Relaxed structures: PtNi3Ge4

Biaxial strain was applied to PtNi3Ge4 in the (001) plane. Positive strain is tensile. Indices refer to the conventional cell of the ordered crystal (Pm). The atoms and the rest of the lattice relaxed, so that the only stress is the imposed one.

PtNi3Ge4 (Pm), +1.5% biaxial strain in the (001) plane, relaxed in PBE (GPAW):
{"group": "Pm", "cell": {"a": 5.549, "b": 3.614, "c": 5.869, "beta": 90.1}, "sites": [["Ge", "1a", 0.1751, 0, 0.4163], ["Ge", "1a", 0.6991, 0, 0.0772], ["Ge", "1b", 0.3049, 0.5, 0.9005], ["Ge", "1b", 0.8151, 0.5, 0.6056], ["Ni", "1a", 0.0097, 0, 0.8078], ["Ni", "1a", 0.5012, 0, 0.6952], ["Ni", "1b", 0.9976, 0.5, 0.1855], ["Pt", "1b", 0.4973, 0.5, 0.312]]}

PtNi3Ge4 (Pm), +3% biaxial strain in the (001) plane, relaxed in PBE (GPAW):
{"group": "Pm", "cell": {"a": 5.631, "b": 3.668, "c": 5.768, "beta": 90.05}, "sites": [["Ge", "1a", 0.1761, 0, 0.4124], ["Ge", "1a", 0.6983, 0, 0.0804], ["Ge", "1b", 0.3047, 0.5, 0.8973], ["Ge", "1b", 0.8168, 0.5, 0.6075], ["Ni", "1a", 0.0096, 0, 0.8094], ["Ni", "1a", 0.5001, 0, 0.6948], ["Ni", "1b", 0.9973, 0.5, 0.1846], ["Pt", "1b", 0.4971, 0.5, 0.3135]]}

PtNi3Ge4 (Pm), +4.5% biaxial strain in the (001) plane, relaxed in PBE (GPAW):
{"group": "Pm", "cell": {"a": 5.667, "b": 3.721, "c": 5.713, "beta": 90.04}, "sites": [["Ge", "1a", 0.0836, 0, 0.6977], ["Ge", "1a", 0.4082, 0, 0.1769], ["Ge", "1b", 0.6095, 0.5, 0.8188], ["Ge", "1b", 0.894, 0.5, 0.3043], ["Ni", "1a", 0.6949, 0, 0.4984], ["Ni", "1a", 0.811, 0, 0.0096], ["Ni", "1b", 0.1841, 0.5, 0.9972], ["Pt", "1b", 0.3147, 0.5, 0.4971]]}

PtNi3Ge4 (Pm), +4.5% biaxial strain in the (001) plane, other dimensions held, relaxed in PBE (GPAW):
{"group": "Pm", "cell": {"a": 5.713, "b": 3.721, "c": 5.97, "beta": 90.16}, "sites": [["Ge", "1a", 0.1825, 0, 0.4151], ["Ge", "1a", 0.7017, 0, 0.0795], ["Ge", "1b", 0.3005, 0.5, 0.9007], ["Ge", "1b", 0.8112, 0.5, 0.6047], ["Ni", "1a", 0.004, 0, 0.8038], ["Ni", "1a", 0.4962, 0, 0.6988], ["Ni", "1b", 0.0023, 0.5, 0.1884], ["Pt", "1b", 0.5016, 0.5, 0.309]]}
